Li3AsO4 (I4/mmm)

Li3AsO4 was modelled from Li3TaO4 (I4/mmm) by replacing Ta by As.

Method
Structure relaxed by PBEsol in the program Quantum ESPRESSO. Also run on that structure: the hybrid HSE06 (VASP) and r2SCAN (VASP). Relaxed separately: the machine-learned potential SevenNet-0.

Computing times, on virtual CPUs of a shared Intel Xeon (Granite Rapids) server
Method | k-points | One run
PBEsol (Quantum ESPRESSO) | 8×8×8 | 2.9 min on 1 CPU
r2SCAN (VASP) | 8×8×8 | not given
HSE06 (VASP) | 5×5×5 | not given
SevenNet-0 | n/a | under 1 s on 1 CPU
One run is the wall time to compute the 8-atom cell from scratch, at fixed geometry with those k-points, plus any analysis of its bands, orbitals and charges, which differs between methods.

A machine-learned potential finds that this structure, once disturbed, distorts and gains at least 222 meV per atom. The HSE06 k-mesh misses a band edge, which was reached by a step of 0.38 eV along the PBEsol bands.

Structure
{"space_group": "I4/mmm (No. 139)", "abc_angstrom": [3.975, 3.975, 8.433], "angles": [90, 90, 90], "sites": [["Li", "2b", 0, 0, 0.5], ["Li", "4d", 0, 0.5, 0.25], ["O", "4c", 0, 0.5, 0], ["O", "4e", 0, 0, 0.2072], ["As", "2a", 0, 0, 0]]}

As has 6 O at 1.75 to 1.99 Å.

Properties
Property | Method and value
Band gap (eV) | PBEsol gives 1.42, HSE06 gives 3.14, r2SCAN gives 1.93
Formation energy (eV/atom) | PBEsol gives −1.738, SevenNet-0 gives −1.722
Volume per atom (Å³) | PBEsol gives 8.33, SevenNet-0 gives 8.83
Bulk modulus (GPa) | SevenNet-0 gives 90
Harmonic-mean electron mass (m_e) | PBEsol gives 0.982, r2SCAN gives 0.984
Harmonic-mean hole mass (m_e) | PBEsol gives 1.34, r2SCAN gives 1.37

In PBEsol the gap is indirect; the valence edge is mainly O p; the conduction edge is mainly O p and As s.

Experiment
A sample of this composition has been made, with a cell that fits Pmn21 (Tarte, 1967).

Stability
At 0 K, PBEsol finds it unstable, with imaginary vibration at the zone centre (down to 209i cm⁻¹).